Relaxed structures: GaAl3P2Sb2

Biaxial strain was applied to GaAl3P2Sb2 in the (001) plane. Positive strain is tensile. Indices refer to the conventional cell of the ordered crystal (P-4m2). The atoms and the rest of the lattice relaxed, so that the only stress is the imposed one.

GaAl3P2Sb2 (P-4m2), relaxed in r2SCAN+D3(BJ) (VASP):
{"group": "P-4m2", "cell": {"a": 4.101, "c": 11.498}, "sites": [["Al", "1c", 0.5, 0.5, 0.5], ["Al", "2e", 0, 0, 0.2785], ["Ga", "1b", 0.5, 0.5, 0], ["P", "2g", 0, 0.5, 0.3898], ["Sb", "2g", 0, 0.5, 0.8622]]}

GaAl3P2Sb2 (P-4m2), +1% biaxial strain in the (001) plane, relaxed in PBE (VASP):
{"group": "P-4m2", "cell": {"a": 4.193, "c": 11.528}, "sites": [["Al", "1c", 0.5, 0.5, 0.5], ["Al", "2e", 0, 0, 0.2796], ["Ga", "1b", 0.5, 0.5, 0], ["P", "2g", 0, 0.5, 0.3905], ["Sb", "2g", 0, 0.5, 0.861]]}

GaAl3P2Sb2 (P-4m2), +1% biaxial strain in the (001) plane, relaxed in r2SCAN+D3(BJ) (VASP):
{"group": "P-4m2", "cell": {"a": 4.142, "c": 11.38}, "sites": [["Al", "1c", 0.5, 0.5, 0.5], ["Al", "2e", 0, 0, 0.279], ["Ga", "1b", 0.5, 0.5, 0], ["P", "2g", 0, 0.5, 0.3902], ["Sb", "2g", 0, 0.5, 0.8619]]}

GaAl3P2Sb2 (P-4m2), +2% biaxial strain in the (001) plane, relaxed in PBE (VASP):
{"group": "P-4m2", "cell": {"a": 4.234, "c": 11.407}, "sites": [["Al", "1c", 0.5, 0.5, 0.5], ["Al", "2e", 0, 0, 0.2802], ["Ga", "1b", 0.5, 0.5, 0], ["P", "2g", 0, 0.5, 0.391], ["Sb", "2g", 0, 0.5, 0.8606]]}

GaAl3P2Sb2 (P-4m2), +2% biaxial strain in the (001) plane, relaxed in r2SCAN+D3(BJ) (VASP):
{"group": "P-4m2", "cell": {"a": 4.183, "c": 11.258}, "sites": [["Al", "1c", 0.5, 0.5, 0.5], ["Al", "2e", 0, 0, 0.2796], ["Ga", "1b", 0.5, 0.5, 0], ["P", "2g", 0, 0.5, 0.3906], ["Sb", "2g", 0, 0.5, 0.8615]]}

GaAl3P2Sb2 (P-4m2), +3% biaxial strain in the (001) plane, relaxed in PBE (VASP):
{"group": "P-4m2", "cell": {"a": 4.276, "c": 11.284}, "sites": [["Al", "1c", 0.5, 0.5, 0.5], ["Al", "2e", 0, 0, 0.2808], ["Ga", "1b", 0.5, 0.5, 0], ["P", "2g", 0, 0.5, 0.3915], ["Sb", "2g", 0, 0.5, 0.8602]]}

GaAl3P2Sb2 (P-4m2), +3% biaxial strain in the (001) plane, relaxed in r2SCAN+D3(BJ) (VASP):
{"group": "P-4m2", "cell": {"a": 4.224, "c": 11.133}, "sites": [["Al", "1c", 0.5, 0.5, 0.5], ["Al", "2e", 0, 0, 0.2802], ["Ga", "1b", 0.5, 0.5, 0], ["P", "2g", 0, 0.5, 0.3911], ["Sb", "2g", 0, 0.5, 0.861]]}

GaAl3P2Sb2 (P-4m2), +3% biaxial strain in the (001) plane, other dimensions held, relaxed in PBE (VASP):
{"group": "P-4m2", "cell": {"a": 4.276, "c": 11.639}, "sites": [["Al", "1c", 0.5, 0.5, 0.5], ["Al", "2e", 0, 0, 0.2793], ["Ga", "1b", 0.5, 0.5, 0], ["P", "2g", 0, 0.5, 0.3906], ["Sb", "2g", 0, 0.5, 0.8609]]}

GaAl3P2Sb2 (P-4m2), +3% biaxial strain in the (001) plane, other dimensions held, relaxed in r2SCAN+D3(BJ) (VASP):
{"group": "P-4m2", "cell": {"a": 4.224, "c": 11.496}, "sites": [["Al", "1c", 0.5, 0.5, 0.5], ["Al", "2e", 0, 0, 0.2786], ["Ga", "1b", 0.5, 0.5, 0], ["P", "2g", 0, 0.5, 0.3902], ["Sb", "2g", 0, 0.5, 0.8618]]}
